Relaxed structures: V2O5

In V2O5, every O atom was replaced by S or Se. Each began in the structure of V2O5, and the atoms and the lattice relaxed within its symmetry.

V2S5 (I4/mmm), unstable to distortion according to a learned potential, relaxed in PBEsol (VASP):
{"group": "I4/mmm", "cell": {"a": 6.054, "c": 10.809}, "sites": [["S", "2a", 0, 0, 0], ["S", "8f", 0.25, 0.25, 0.25], ["V", "4e", 0, 0, 0.1971]]}

V2Se5 (I4/mmm), unstable to distortion according to a learned potential, relaxed in PBEsol (VASP):
{"group": "I4/mmm", "cell": {"a": 6.386, "c": 11.487}, "sites": [["Se", "2a", 0, 0, 0], ["Se", "8f", 0.25, 0.25, 0.25], ["V", "4e", 0, 0, 0.196]]}
